Relaxed structures: VPd2NiGe2

One point defect at a time was put into VPd2NiGe2: V vacancy; Pd-on-V antisite. The perfect cell has 24 atoms. Its lattice was held, and the atoms relaxed.

VPd2NiGe2 (P-4m2), spin-polarized, relaxed in r2SCAN:
{"group": "P-4m2", "cell": {"a": 3.625, "c": 6.622}, "sites": [["Ge", "2g", 0, 0.5, 0.7361], ["Ni", "1a", 0, 0, 0], ["Pd", "2g", 0, 0.5, 0.3621], ["V", "1b", 0.5, 0.5, 0]]}

A neutral V vacancy in VPd2NiGe2 (P-4m2), 24-atom cell, spin-polarized, relaxed in r2SCAN:
{"group": "I-4m2", "cell": {"a": 7.251, "c": 13.244}, "sites": [["Ge", "8i", 0, 0.2502, 0.3811], ["Ge", "8i", 0, 0.2683, 0.876], ["Ni", "8h", 0.2426, 0.2574, 0.75], ["Pd", "8i", 0, 0.2452, 0.0667], ["Pd", "8i", 0, 0.2494, 0.5698], ["V", "2c", 0, 0.5, 0.25], ["V", "4e", 0, 0, 0.2463]]}

A neutral V vacancy in VPd2NiGe2 (P-4m2), 24-atom cell, spin-polarized, relaxed in PBEsol:
{"group": "I-4m2", "cell": {"a": 7.146, "c": 13.291}, "sites": [["Ge", "8i", 0, 0.2574, 0.3786], ["Ge", "8i", 0, 0.2732, 0.8789], ["Ni", "8h", 0.2321, 0.2679, 0.75], ["Pd", "8i", 0, 0.2378, 0.0664], ["Pd", "8i", 0, 0.2396, 0.5683], ["V", "2c", 0, 0.5, 0.25], ["V", "4e", 0, 0, 0.2454]]}

A neutral Pd-on-V antisite in VPd2NiGe2 (P-4m2), 24-atom cell, spin-polarized, relaxed in r2SCAN:
{"group": "I-4m2", "cell": {"a": 7.251, "c": 13.244}, "sites": [["Ge", "8i", 0, 0.2476, 0.1297], ["Ge", "8i", 0, 0.2513, 0.632], ["Ni", "8g", 0.2442, 0.2442, 0.5], ["Pd", "2a", 0, 0, 0], ["Pd", "8i", 0, 0.2475, 0.3179], ["Pd", "8i", 0, 0.2485, 0.8177], ["V", "2b", 0, 0, 0.5], ["V", "4f", 0, 0.5, 0.001]]}

A neutral Pd-on-V antisite in VPd2NiGe2 (P-4m2), 24-atom cell, spin-polarized, relaxed in PBEsol:
{"group": "I-4m2", "cell": {"a": 7.146, "c": 13.291}, "sites": [["Ge", "8i", 0, 0.2519, 0.1287], ["Ge", "8i", 0, 0.256, 0.6318], ["Ni", "8g", 0.241, 0.241, 0.5], ["Pd", "2a", 0, 0, 0], ["Pd", "8i", 0, 0.2421, 0.8161], ["Pd", "8i", 0, 0.2456, 0.3167], ["V", "2b", 0, 0, 0.5], ["V", "4f", 0, 0.5, 0.0001]]}
